SrCaPd2Zn (Imm2)

The starting structure is a calculated one from the Open Quantum Materials Database.

The geometry is from r2SCAN (our DFT code, 500 eV cutoff) under symmetry constraints. Values from the hybrid HSE06 (our DFT code), PBEsol (our DFT code) and the machine-learned potential PET-OMat-S follow a separate relaxation.

Computing times, on virtual CPUs of a shared AMD EPYC server
Method | k-points | One run
r2SCAN (our DFT code) | 10×10×10 | 2 min on 1 CPU
PBEsol (our DFT code) | 10×10×10 | 70 s on 1 CPU
r2SCAN+rVV10 (our DFT code) | 10×10×10 | 90 s on 1 CPU
MS-PBEl (VASP) | 10×10×10 | not given
HSE06 (our DFT code) | 8×8×8 | 66 s on 8 CPUs
PET-OMat-S | n/a | under 1 s on 1 CPU
One run is the wall time to compute the 5-atom cell from scratch, at fixed geometry with those k-points, plus any analysis of its bands, orbitals and charges, which differs between methods.

HSE06 tends to make a metal's bands too wide and its moments too large, so a GGA is often nearer to measurement. The density of states is a broadened average over interpolated bands, and can be 20% or more from the value at the Fermi level itself.

The crystal is orthorhombic (Imm2). Its primitive cell in extended XYZ format, in Å:
5
Lattice="-2.1495 2.8966 4.5393 2.1495 -2.8966 4.5393 2.1495 2.8966 -4.5393" pbc="T T T"
Ca 0 0 5.503
Zn 2.149 0 2.742
Sr 0 0 9.07
Pd 0 1.456 2.727
Pd 2.149 1.441 -1.812

At 0 K, r2SCAN finds no imaginary vibration at the zone centre.

Property | Method and value
Formation energy (eV/atom) | r2SCAN gives −0.650, HSE06 gives −0.714, PBEsol gives −0.609, PET-OMat-S gives −0.636
Volume per atom (Å³) | r2SCAN gives 22.61, HSE06 gives 23.14, PBEsol gives 21.95, PET-OMat-S gives 23.34
Bulk modulus (GPa) | PBEsol gives 64, PET-OMat-S gives 51
Density of states at E_F (states/eV per atom) | r2SCAN gives 0.40, HSE06 gives 0.36, PBEsol gives 0.41
Shear modulus (GPa) | PBEsol gives 28, PET-OMat-S gives 22
Debye temperature from elasticity (K) | PBEsol gives 255, PET-OMat-S gives 226
Highest phonon at Γ (cm⁻¹) | r2SCAN gives 192, HSE06 gives 178, PBEsol gives 201, PET-OMat-S gives 182

It has no band gap in r2SCAN. It has none in HSE06 either.